Relaxed structures: TaNbAu8

In TaNbAu8, every Nb atom was replaced by Ti, Zr or W. Each began in the structure of TaNbAu8, and the atoms and the lattice relaxed within its symmetry.

TaNbAu8 (Cmmm), relaxed in PBEsol (our DFT code):
{"group": "Cmmm", "cell": {"a": 4.118, "b": 20.081, "c": 4.117}, "sites": [["Au", "4i", 0, 0.1996, 0], ["Au", "4i", 0, 0.4028, 0], ["Au", "4j", 0, 0.0972, 0.5], ["Au", "4j", 0, 0.3003, 0.5], ["Nb", "2a", 0, 0, 0], ["Ta", "2c", 0, 0.5, 0.5]]}

TaNbAu8 (Cmmm), relaxed in SOGGA (VASP):
{"group": "Cmmm", "cell": {"a": 4.095, "b": 19.998, "c": 4.096}, "sites": [["Au", "4i", 0, 0.1998, 0], ["Au", "4i", 0, 0.4024, 0], ["Au", "4j", 0, 0.0976, 0.5], ["Au", "4j", 0, 0.3002, 0.5], ["Nb", "2a", 0, 0, 0], ["Ta", "2c", 0, 0.5, 0.5]]}

TaNbAu8 (Cmmm), relaxed in r2SCAN+SOC (our DFT code):
{"group": "Cmmm", "cell": {"a": 4.145, "b": 20.206, "c": 4.145}, "sites": [["Au", "4i", 0, 0.1997, 0], ["Au", "4i", 0, 0.403, 0], ["Au", "4j", 0, 0.097, 0.5], ["Au", "4j", 0, 0.3003, 0.5], ["Nb", "2a", 0, 0, 0], ["Ta", "2c", 0, 0.5, 0.5]]}

TaTiAu8 (Cmmm), relaxed in PBEsol (our DFT code):
{"group": "Cmmm", "cell": {"a": 4.125, "b": 19.863, "c": 4.121}, "sites": [["Au", "4i", 0, 0.1995, 0], ["Au", "4i", 0, 0.4044, 0], ["Au", "4j", 0, 0.0956, 0.5], ["Au", "4j", 0, 0.3008, 0.5], ["Ta", "2c", 0, 0.5, 0.5], ["Ti", "2a", 0, 0, 0]]}

TaTiAu8 (Cmmm), relaxed in SOGGA (VASP):
{"group": "Cmmm", "cell": {"a": 4.101, "b": 19.797, "c": 4.099}, "sites": [["Au", "4i", 0, 0.1996, 0], ["Au", "4i", 0, 0.4039, 0], ["Au", "4j", 0, 0.0961, 0.5], ["Au", "4j", 0, 0.3006, 0.5], ["Ta", "2c", 0, 0.5, 0.5], ["Ti", "2a", 0, 0, 0]]}

TaTiAu8 (Cmmm), relaxed in HSE06 (our DFT code):
{"group": "Cmmm", "cell": {"a": 4.161, "b": 20.097, "c": 4.153}, "sites": [["Au", "4i", 0, 0.1995, 0], ["Au", "4i", 0, 0.4047, 0], ["Au", "4j", 0, 0.0955, 0.5], ["Au", "4j", 0, 0.3011, 0.5], ["Ta", "2c", 0, 0.5, 0.5], ["Ti", "2a", 0, 0, 0]]}

TaTiAu8 (Cmmm), relaxed in HISS (our DFT code):
{"group": "Cmmm", "cell": {"a": 4.162, "b": 20.051, "c": 4.151}, "sites": [["Au", "4i", 0, 0.1996, 0], ["Au", "4i", 0, 0.4045, 0], ["Au", "4j", 0, 0.0957, 0.5], ["Au", "4j", 0, 0.3011, 0.5], ["Ta", "2c", 0, 0.5, 0.5], ["Ti", "2a", 0, 0, 0]]}

ZrTaAu8 (Cmmm), relaxed in SOGGA (VASP):
{"group": "Cmmm", "cell": {"a": 4.2, "b": 19.466, "c": 4.199}, "sites": [["Au", "4i", 0, 0.2011, 0], ["Au", "4i", 0, 0.4004, 0], ["Au", "4j", 0, 0.0997, 0.5], ["Au", "4j", 0, 0.2997, 0.5], ["Ta", "2c", 0, 0.5, 0.5], ["Zr", "2a", 0, 0, 0]]}

ZrTaAu8 (Cmmm), relaxed in HISS (our DFT code):
{"group": "Cmmm", "cell": {"a": 4.259, "b": 19.735, "c": 4.257}, "sites": [["Au", "4i", 0, 0.2009, 0], ["Au", "4i", 0, 0.401, 0], ["Au", "4j", 0, 0.0992, 0.5], ["Au", "4j", 0, 0.3001, 0.5], ["Ta", "2c", 0, 0.5, 0.5], ["Zr", "2a", 0, 0, 0]]}

TaWAu8 (Cmmm), relaxed in PBEsol (our DFT code):
{"group": "Cmmm", "cell": {"a": 4.053, "b": 20.428, "c": 4.057}, "sites": [["Au", "4i", 0, 0.1986, 0], ["Au", "4i", 0, 0.4037, 0], ["Au", "4j", 0, 0.0962, 0.5], ["Au", "4j", 0, 0.3004, 0.5], ["Ta", "2c", 0, 0.5, 0.5], ["W", "2a", 0, 0, 0]]}

TaWAu8 (Cmmm), relaxed in SOGGA (VASP):
{"group": "Cmmm", "cell": {"a": 4.038, "b": 20.289, "c": 4.043}, "sites": [["Au", "4i", 0, 0.1989, 0], ["Au", "4i", 0, 0.4032, 0], ["Au", "4j", 0, 0.0966, 0.5], ["Au", "4j", 0, 0.3003, 0.5], ["Ta", "2c", 0, 0.5, 0.5], ["W", "2a", 0, 0, 0]]}

TaWAu8 (Cmmm), relaxed in r2SCAN+SOC (our DFT code):
{"group": "Cmmm", "cell": {"a": 4.067, "b": 20.64, "c": 4.073}, "sites": [["Au", "4i", 0, 0.1984, 0], ["Au", "4i", 0, 0.404, 0], ["Au", "4j", 0, 0.0959, 0.5], ["Au", "4j", 0, 0.3005, 0.5], ["Ta", "2c", 0, 0.5, 0.5], ["W", "2a", 0, 0, 0]]}

TaWAu8 (Cmmm), relaxed in HSE06 (our DFT code):
{"group": "Cmmm", "cell": {"a": 4.065, "b": 20.784, "c": 4.071}, "sites": [["Au", "4i", 0, 0.1983, 0], ["Au", "4i", 0, 0.404, 0], ["Au", "4j", 0, 0.0958, 0.5], ["Au", "4j", 0, 0.3006, 0.5], ["Ta", "2c", 0, 0.5, 0.5], ["W", "2a", 0, 0, 0]]}

TaWAu8 (Cmmm), relaxed in HISS (our DFT code):
{"group": "Cmmm", "cell": {"a": 4.055, "b": 20.779, "c": 4.062}, "sites": [["Au", "4i", 0, 0.1983, 0], ["Au", "4i", 0, 0.4038, 0], ["Au", "4j", 0, 0.096, 0.5], ["Au", "4j", 0, 0.3006, 0.5], ["Ta", "2c", 0, 0.5, 0.5], ["W", "2a", 0, 0, 0]]}
